Relaxed structures: Mg2Si2P3Bi

In Mg2Si2P3Bi, a fraction x of the Si atoms was replaced by Ge. Every composition used one cell of 8 atoms with 2 of these sites, and the atoms and the lattice relaxed.

Mg2Si2P3Bi (C2), relaxed in r2SCAN+SOC:
{"group": "C2", "cell": {"a": 11.981, "b": 5.847, "c": 6.006, "beta": 117.78}, "sites": [["Bi", "2a", 0, 0.2755, 0], ["Mg", "4c", 0.1441, 0.9798, 0.862], ["P", "2b", 0, 0.7279, 0.5], ["P", "4c", 0.2482, 0.7716, 0.296], ["Si", "4c", 0.1317, 0.5291, 0.3987]]}

Mg2SiGeP3Bi (P1), relaxed in PBEsol:
8
Lattice="6.0373 -2.9281 0.0183 6.0372 2.9279 -0.0045 -2.8573 -0.0207 5.343" pbc="T T T"
Mg 9.899 -0.114 0.779
P 2.17 -1.294 1.58
Ge 6.462 0.141 2.101
P 4.561 1.366 2.697
Si 2.731 0.169 3.229
P 7.097 -1.358 3.826
Mg -0.645 -0.151 4.614
Bi 3.165 -1.405 5.282

Mg2SiGeP3Bi (P1), relaxed in r2SCAN+SOC:
8
Lattice="6.1053 -2.9324 0.0777 6.1033 2.9289 0.0584 -2.835 -0.0168 5.311" pbc="T T T"
Mg 10.068 -0.112 0.874
P 2.231 -1.312 1.598
Ge 6.564 0.143 2.179
P 4.639 1.365 2.742
Si 2.789 0.172 3.242
P 7.196 -1.382 3.896
Mg -0.666 -0.138 4.606
Bi 3.256 -1.38 5.314

Mg2Ge2P3Bi (C2), relaxed in PBEsol:
{"group": "C2", "cell": {"a": 12.33, "b": 5.855, "c": 6.075, "beta": 117.75}, "sites": [["Bi", "2a", 0, 0.2548, 0], ["Ge", "4c", 0.1282, 0.5276, 0.3916], ["Mg", "4c", 0.1484, 0.9804, 0.8578], ["P", "2b", 0, 0.7415, 0.5], ["P", "4c", 0.2459, 0.776, 0.2848]]}

Mg2Ge2P3Bi (C2), relaxed in r2SCAN+SOC:
{"group": "C2", "cell": {"a": 12.438, "b": 5.874, "c": 6.038, "beta": 117.18}, "sites": [["Bi", "2a", 0, 0.2599, 0], ["Ge", "4c", 0.1295, 0.5283, 0.3944], ["Mg", "4c", 0.1444, 0.981, 0.8592], ["P", "2b", 0, 0.7411, 0.5], ["P", "4c", 0.2477, 0.7724, 0.2845]]}
